Hexagonal TiCoGe from first principles

This crystal was modelled from TiCoGe (P-62m) by relaxing it anew from a structure of space group P63/mmc.

Method
Structure relaxed by PBEsol in our DFT code. Relaxed separately: the hybrid HSE06 (our DFT code) and the machine-learned potential MACE-MPA-0.

Computing times, on virtual CPUs of a shared AMD EPYC server
Method | k-points | One run
PBEsol (our DFT code) | 11×11×7 | 21 s on 1 CPU
r2SCAN (our DFT code) | 11×11×7 | 18 s on 1 CPU
TM (VASP) | 11×11×7 | not given
HSE06 (our DFT code) | 10×10×7 | 30 s on 8 CPUs
MACE-MPA-0 | n/a | under 1 s on 1 CPU
One run is the wall time to compute the 6-atom cell from scratch, at fixed geometry with those k-points, plus any analysis of its bands, orbitals and charges, which differs between methods.

A machine-learned potential finds that this structure, once disturbed, distorts and gains at least 30 meV per atom. PBEsol: This metal's shear constants change too much with the k-mesh or smearing to give. The properties listed below are for a state with no moment on Co. HSE06 tends to make a metal's bands too wide and its moments too large, so a GGA is often nearer to measurement. The density of states is a broadened average over interpolated bands, and can be 20% or more from the value at the Fermi level itself.

Structure
The crystal is hexagonal, P63/mmc (No. 194), with a = 4.110 Å, c = 5.324 Å. Its sites are Ti 2a (0, 0, 0); Co 2c (1/3, 2/3, 1/4); Ge 2d (2/3, 1/3, 1/4).

Properties
Property | Method and value
Formation energy (eV/atom) | PBEsol gives −0.620, HSE06 gives −0.379, MACE-MPA-0 gives −0.563
Volume per atom (Å³) | PBEsol gives 12.98, HSE06 gives 13.00, MACE-MPA-0 gives 13.64
Bulk modulus (GPa) | PBEsol gives 183, HSE06 gives 189, MACE-MPA-0 gives 172
Density of states at E_F (states/eV per atom) | PBEsol gives 0.82, HSE06 gives 0.52
Highest phonon at Γ (cm⁻¹) | PBEsol gives 352, HSE06 gives 380, MACE-MPA-0 gives 310

It has no band gap in PBEsol, and the states at the Fermi level are mainly Ti d and Co d. It has none in HSE06 either.

Stability
At 0 K, PBEsol finds no imaginary vibration at the zone centre, though MACE-MPA-0 finds it unstable, with imaginary vibration at the zone centre (down to 85i cm⁻¹). In PBEsol another structure, of space group P-62m, lies 54 meV/atom lower.